Relaxed structures: GaAl5N6

One point defect at a time was put into GaAl5N6: N vacancy (site 6 of 6); O interstitial; H interstitial. The perfect cell has 36 atoms. Its lattice was held, and the atoms relaxed.

A neutral N vacancy (site 6 of 6) in GaAl5N6 (Cm), 36-atom cell, spin-polarized, relaxed in PBE (Quantum ESPRESSO):
35
Lattice="-1.8697 0 7.1994 -5.7518 -4.7186 0.0113 5.7518 -4.7186 -0.0113" pbc="T T T"
N 3.572 -6.294 0.094
N 3.572 -3.143 0.094
N -2.165 -4.719 0.153
N 0.975 -7.895 0.564
N 0.975 -4.719 0.567
N 0.975 -1.542 0.564
Al 0.839 -6.316 1.611
Al 0.839 -3.121 1.611
Al -4.842 -4.719 1.708
Al -1.866 -7.939 1.985
Al -1.768 -4.719 2.015
Al -1.866 -1.498 1.985
N -0.851 -6.351 2.501
N -0.851 -3.087 2.501
N 2.217 -6.311 2.917
N 2.217 -3.126 2.917
N -3.411 -4.719 2.956
Al -3.582 -6.289 4.008
Al 2.152 -4.719 3.959
Al -3.582 -3.148 4.008
Al -6.161 -4.719 4.346
Al -0.477 -6.304 4.38
Al -0.477 -3.133 4.38
N 0.487 -7.862 4.927
N 0.467 -4.719 4.896
N 0.487 -1.575 4.927
N 3.607 -4.719 5.179
N -2.166 -6.298 5.265
N -2.166 -3.139 5.265
Ga -2.3 -7.882 6.386
Ga -2.304 -4.719 6.402
Ga -2.3 -1.556 6.386
Al -4.977 -6.276 6.82
Al 0.761 -4.719 6.796
Al -4.977 -3.161 6.82

A neutral O interstitial in GaAl5N6 (Cm), 36-atom cell, relaxed in PBE (Quantum ESPRESSO):
37
Lattice="-1.8697 0 7.1994 -5.7518 -4.7186 0.0113 5.7518 -4.7186 -0.0113" pbc="T T T"
N 3.592 -6.282 0.157
N 3.595 -3.143 0.173
N -2.126 -4.779 0.31
N 0.998 -4.694 0.58
N 0.993 -1.56 0.577
N 0.97 -7.839 0.665
Al 0.882 -3.129 1.647
Al 0.859 -6.241 1.677
Al -4.895 -4.729 1.686
Al -1.774 -1.551 2.035
Al -1.779 -7.857 2.058
Al -1.784 -4.732 2.112
N -0.832 -6.262 2.54
N 4.911 -4.746 2.492
N -0.826 -3.138 2.547
N 2.309 -6.231 2.907
N 2.274 -3.125 2.95
N -3.483 -4.732 2.971
Al -3.563 -3.106 3.933
Al 2.172 -4.694 4.017
Al -3.612 -6.29 4.052
N 0.346 -7.719 4.336
Al -0.578 -6.143 4.398
Al -6.237 -4.745 4.391
Al -0.49 -3.133 4.427
N 0.462 -1.613 4.938
N 0.48 -4.687 4.953
N -2.207 -6.254 5.331
N 3.59 -4.687 5.279
N -2.208 -3.127 5.271
O -5.018 -3.802 5.557
Ga -2.294 -1.557 6.421
Ga -2.288 -7.849 6.46
Ga -2.337 -4.675 6.47
Al -4.963 -6.284 6.849
Al 0.782 -4.703 6.84
Al -4.921 -3.18 7.189

A neutral H interstitial in GaAl5N6 (Cm), 36-atom cell, spin-polarized, relaxed in PBE (Quantum ESPRESSO):
37
Lattice="-1.8697 0 7.1994 -5.7518 -4.7186 0.0113 5.7518 -4.7186 -0.0113" pbc="T T T"
N 3.561 -6.233 0.171
N -2.254 -4.631 0.241
N 3.56 -3.09 0.159
N 0.975 -7.813 0.577
N 0.99 -4.657 0.57
N 0.974 -1.525 0.581
Al 0.866 -6.231 1.607
Al -4.884 -4.669 1.648
Al 0.839 -3.102 1.626
Al -1.811 -7.811 2.036
Al -1.815 -1.524 2.05
Al -1.815 -4.666 2.068
N -0.813 -6.232 2.493
N 4.915 -4.668 2.528
N -0.845 -3.094 2.551
N 2.236 -6.26 2.945
N 2.218 -3.117 2.907
N -3.507 -4.681 2.966
Al -3.661 -6.249 3.99
Al 2.158 -4.682 4.005
Al -3.574 -3.121 4.04
Al -0.352 -6.254 4.341
H -1.952 -7.507 4.355
Al -6.235 -4.675 4.436
Al -0.489 -3.105 4.427
N 0.514 -7.836 4.946
N 0.478 -4.672 4.937
N -2.094 -6.646 4.977
N 0.466 -1.531 4.953
N 3.562 -4.711 5.285
N -2.172 -3.111 5.297
Ga -2.322 -1.547 6.443
Ga -2.332 -7.86 6.489
Ga -2.379 -4.683 6.473
Al 0.762 -4.666 6.826
Al -4.994 -3.08 6.847
Al -4.979 -6.222 6.853
